Relaxed structures: Hf4SnSe9Te

One point defect at a time was put into Hf4SnSe9Te: Se vacancy (site 9 of 9); Sn-on-Hf antisite (site 1 of 4); Hf vacancy (site 3 of 4). The perfect cell has 30 atoms. Its lattice was held, and the atoms relaxed.

Hf4SnSe9Te (Cm), relaxed in r2SCAN+D3(BJ):
{"group": "Cm", "cell": {"a": 23.331, "b": 3.787, "c": 9.168, "beta": 103.77}, "sites": [["Hf", "2a", 0.1014, 0.5, 0.8121], ["Hf", "2a", 0.2971, 0.5, 0.385], ["Hf", "2a", 0.3969, 0, 0.1951], ["Hf", "2a", 0.4994, 0.5, 0.9938], ["Se", "2a", 0.019, 0, 0.7212], ["Se", "2a", 0.0817, 0.5, 0.0825], ["Se", "2a", 0.1178, 0.5, 0.5266], ["Se", "2a", 0.1835, 0, 0.8889], ["Se", "2a", 0.215, 0, 0.3119], ["Se", "2a", 0.2849, 0.5, 0.6747], ["Se", "2a", 0.3161, 0.5, 0.1111], ["Se", "2a", 0.379, 0, 0.4733], ["Se", "2a", 0.4169, 0, 0.9192], ["Sn", "2a", 0.2013, 0, 0.603], ["Te", "2a", 0.4899, 0.5, 0.3017]]}

A neutral Se vacancy (site 9 of 9) in Hf4SnSe9Te (Cm), 30-atom cell, relaxed in r2SCAN+D3(BJ):
29
Lattice="0 7.5743 0 2.0602 0 -8.9332 -11.6646 -1.8936 0.1603" pbc="T T T"
Se -7.969 3.784 -8.127
Se -2.342 -0.004 -7.853
Se -2.324 3.796 -7.871
Hf -0.644 1.895 -7.095
Hf -0.715 5.686 -7.009
Se 1.202 0.012 -6.463
Se 1.197 3.777 -6.463
Se -5.345 1.885 -5.911
Se -5.331 5.689 -5.901
Sn -3.453 0.01 -5.291
Sn -3.426 3.774 -5.328
Se -1.536 1.874 -4.648
Se -1.53 5.694 -4.597
Se -7.861 -0.003 -4.258
Se -7.915 3.788 -4.091
Hf -6.091 1.938 -3.4
Hf -6.084 5.635 -3.393
Se -4.431 0.005 -2.678
Se -4.419 3.78 -2.638
Te -10.779 -1.844 -2.452
Te -10.783 1.842 -2.454
Hf -8.687 -0.001 -1.932
Hf -8.823 3.787 -1.612
Se -7.194 1.846 -0.879
Se -7.193 5.727 -0.876
Se -1.951 5.685 -0.782
Se -1.7 1.892 -0.708
Hf -0.268 3.958 -0.032
Hf -0.267 7.407 -0.028

A neutral Se vacancy (site 9 of 9) in Hf4SnSe9Te (Cm), 30-atom cell, relaxed in rVV10:
29
Lattice="0 7.6142 0 2.1868 0 -8.9861 -11.8385 -1.9036 0.2865" pbc="T T T"
Se -7.966 3.805 -8.029
Se -2.268 3.818 -7.954
Se -2.282 -0.006 -7.934
Hf -0.586 1.903 -7.123
Hf -0.652 5.717 -7.031
Se 1.312 0.015 -6.47
Se 1.304 3.794 -6.469
Se -5.456 1.893 -5.908
Se -5.443 5.72 -5.898
Sn -3.443 3.795 -5.358
Sn -3.47 0.01 -5.3
Se -1.47 1.89 -4.636
Se -1.459 5.719 -4.582
Se -7.969 -0.003 -4.196
Se -8.021 3.808 -4.022
Hf -6.142 1.948 -3.339
Hf -6.135 5.664 -3.331
Se -4.469 0.004 -2.591
Se -4.456 3.8 -2.551
Te -10.914 -1.855 -2.345
Te -10.918 1.852 -2.346
Hf -8.782 -0.001 -1.828
Hf -8.913 3.807 -1.5
Se -7.256 1.856 -0.756
Se -1.959 5.715 -0.799
Se -7.256 5.756 -0.754
Se -1.722 1.903 -0.727
Hf -0.253 3.973 -0.012
Hf -0.252 7.454 -0.011

A neutral Sn-on-Hf antisite (site 1 of 4) in Hf4SnSe9Te (Cm), 30-atom cell, relaxed in r2SCAN+D3(BJ):
30
Lattice="0 7.5743 0 2.0602 0 -8.9332 -11.6646 -1.8936 0.1603" pbc="T T T"
Hf -9.616 1.894 -8.702
Se -7.811 0.035 -8.081
Se -7.809 3.751 -8.083
Se -2.453 -0.001 -7.884
Se -2.47 3.787 -7.861
Hf -0.703 1.902 -7.199
Hf -0.703 5.671 -7.196
Se 1.039 0 -6.418
Se 1.044 3.786 -6.418
Se -5.273 1.891 -5.948
Se -5.271 5.684 -5.938
Sn -3.452 -0.003 -5.344
Sn -3.464 3.79 -5.321
Se -1.677 1.892 -4.655
Se -1.671 5.682 -4.652
Se -7.875 -0.003 -4.105
Se -7.868 3.79 -4.107
Hf -6.126 1.89 -3.379
Hf -6.127 5.684 -3.354
Se -4.379 0.002 -2.722
Se -4.383 3.784 -2.709
Te -10.759 5.682 -2.587
Te -10.799 1.894 -2.535
Hf -8.811 0.023 -1.602
Hf -8.812 3.766 -1.605
Se -7.102 1.894 -0.891
Se -7.133 5.681 -0.884
Se -1.794 1.949 -0.706
Se -1.794 5.626 -0.705
Sn -0.013 -0.001 -0.004

A neutral Sn-on-Hf antisite (site 1 of 4) in Hf4SnSe9Te (Cm), 30-atom cell, relaxed in rVV10:
30
Lattice="0 7.6142 0 2.1868 0 -8.9861 -11.8385 -1.9036 0.2865" pbc="T T T"
Sn -9.65 5.709 -8.689
Hf -9.668 1.903 -8.601
Se -2.387 -0.001 -7.961
Se -7.788 0.064 -8.003
Se -7.782 3.74 -8.004
Se -2.42 3.807 -7.911
Hf -0.629 1.909 -7.219
Hf -0.628 5.702 -7.217
Se 1.123 0 -6.388
Se 1.173 3.807 -6.418
Se -5.372 1.894 -5.938
Se -5.37 5.72 -5.928
Sn -3.451 -0.003 -5.358
Sn -3.482 3.811 -5.327
Se -1.61 1.912 -4.64
Se -1.607 5.704 -4.638
Se -7.996 0.001 -4.05
Se -7.984 3.808 -4.058
Hf -6.184 1.9 -3.327
Hf -6.182 5.715 -3.306
Se -4.427 0.002 -2.635
Se -4.437 3.806 -2.616
Te -10.953 1.904 -2.451
Te -10.891 5.711 -2.524
Hf -8.894 0.023 -1.504
Hf -8.897 3.786 -1.507
Se -7.169 1.904 -0.775
Se -7.203 5.711 -0.772
Se -1.83 1.984 -0.714
Se -1.831 5.63 -0.713

A neutral Hf vacancy (site 3 of 4) in Hf4SnSe9Te (Cm), 30-atom cell, relaxed in r2SCAN+D3(BJ) (doubtful: the cell, or its vacuum, may be too small for this result):
29
Lattice="0 7.5743 0 2.0602 0 -8.9332 -11.6646 -1.8936 0.1603" pbc="T T T"
Hf -9.546 1.905 -8.665
Hf -9.549 5.671 -8.631
Se -7.79 0.005 -8.076
Se -7.786 3.785 -8.069
Se -2.438 -0.012 -7.873
Se -2.442 3.8 -7.875
Hf -0.68 1.899 -7.236
Hf -0.696 5.677 -7.157
Se 1.047 0.005 -6.392
Se 1.052 3.783 -6.409
Se -5.276 1.892 -6.108
Se -5.244 5.681 -5.507
Sn -3.476 0.014 -5.312
Sn -3.478 3.771 -5.313
Se -1.593 1.895 -4.728
Se -1.636 5.677 -4.617
Se -8.036 3.843 -4.151
Se -8.04 -0.057 -4.147
Hf -6.493 1.891 -3.712
Se -4.278 0.707 -2.69
Se -4.278 3.078 -2.691
Te -10.841 1.896 -2.526
Te -10.868 5.679 -2.495
Hf -8.757 3.837 -1.655
Hf -8.759 -0.05 -1.648
Se -7.15 1.895 -1.015
Se -7.145 5.68 -0.957
Se -1.646 1.891 -0.68
Se -1.709 5.685 -0.666

A neutral Hf vacancy (site 3 of 4) in Hf4SnSe9Te (Cm), 30-atom cell, relaxed in rVV10 (doubtful: the cell, or its vacuum, may be too small for this result):
29
Lattice="0 7.6142 0 2.1868 0 -8.9861 -11.8385 -1.9036 0.2865" pbc="T T T"
Hf -9.586 1.915 -8.585
Hf -9.591 5.701 -8.547
Se -7.794 0.004 -7.993
Se -7.79 3.806 -7.987
Se -2.391 -0.005 -7.925
Se -2.395 3.813 -7.932
Hf -0.6 1.91 -7.266
Hf -0.628 5.706 -7.216
Se 1.157 -0.001 -6.404
Se 1.164 3.809 -6.42
Se -5.354 1.902 -6.102
Se -5.326 5.71 -5.496
Sn -3.485 0.006 -5.285
Sn -3.486 3.798 -5.284
Se -1.528 1.906 -4.706
Se -1.562 5.706 -4.614
Se -8.122 -0.088 -4.09
Se -8.117 3.895 -4.094
Hf -6.562 1.901 -3.671
Se -4.327 0.69 -2.607
Se -4.325 3.113 -2.608
Te -10.988 1.906 -2.435
Te -11.016 5.71 -2.407
Hf -8.859 -0.05 -1.56
Hf -8.857 3.857 -1.569
Se -7.225 1.905 -0.906
Se -7.235 5.71 -0.792
Se -1.668 1.899 -0.689
Se -1.736 5.717 -0.694
